Relaxed structures: CuGaS2

Films of CuGaS2 with (11-20) faces were cut to different thicknesses. Each has the bulk's composition, and bare surfaces. The in-plane lattice was held at the bulk's, and all atoms relaxed.

The (11-20) surface of CuGaS2 (P3m1), 3.8 Å film, relaxed in PBE (Quantum ESPRESSO):
8
Lattice="6.2221 0 0 0 6.5738 0 0 0 14.9083" pbc="T T F"
S 0.817 3.345 6.165
S 4.065 5.465 6.67
Ga 2.824 3.609 7.007
Cu 0.061 5.111 7.309
Cu 0.061 1.824 7.599
Ga 2.824 0.322 7.901
S 4.065 2.178 8.238
S 0.817 0.059 8.743

The (11-20) surface of CuGaS2 (P3m1), 5.7 Å film, relaxed in PBE (Quantum ESPRESSO):
12
Lattice="6.2221 0 0 0 6.5738 0 0 0 16.8167" pbc="T T F"
S 0.781 3.083 6.215
S 4.03 5.523 6.538
Ga 2.783 3.673 6.829
Cu 0.025 4.999 7.085
Ga 3.077 0.027 8.408
S 0.808 0.096 8.408
S 3.981 2.294 8.408
Cu 0.198 2.469 8.408
Cu 0.025 4.999 9.732
Ga 2.783 3.673 9.988
S 4.03 5.523 10.279
S 0.781 3.083 10.602

The (11-20) surface of CuGaS2 (P3m1), 7.6 Å film, relaxed in PBE (Quantum ESPRESSO):
16
Lattice="6.2221 0 0 0 6.5738 0 0 0 18.725" pbc="T T F"
S 0.762 3.097 6.103
S 4.059 5.463 6.655
Ga 2.687 3.677 6.925
Cu 0.088 4.933 7.185
Cu 0.147 2.359 8.226
Ga 3.043 0.054 8.363
S 3.967 2.278 8.367
S 0.782 0.053 8.47
S 0.782 3.34 10.255
Ga 3.043 3.341 10.362
S 3.967 5.565 10.358
Cu 0.147 5.645 10.499
Cu 0.088 1.646 11.54
Ga 2.687 0.39 11.8
S 4.059 2.176 12.07
S 0.762 6.384 12.622
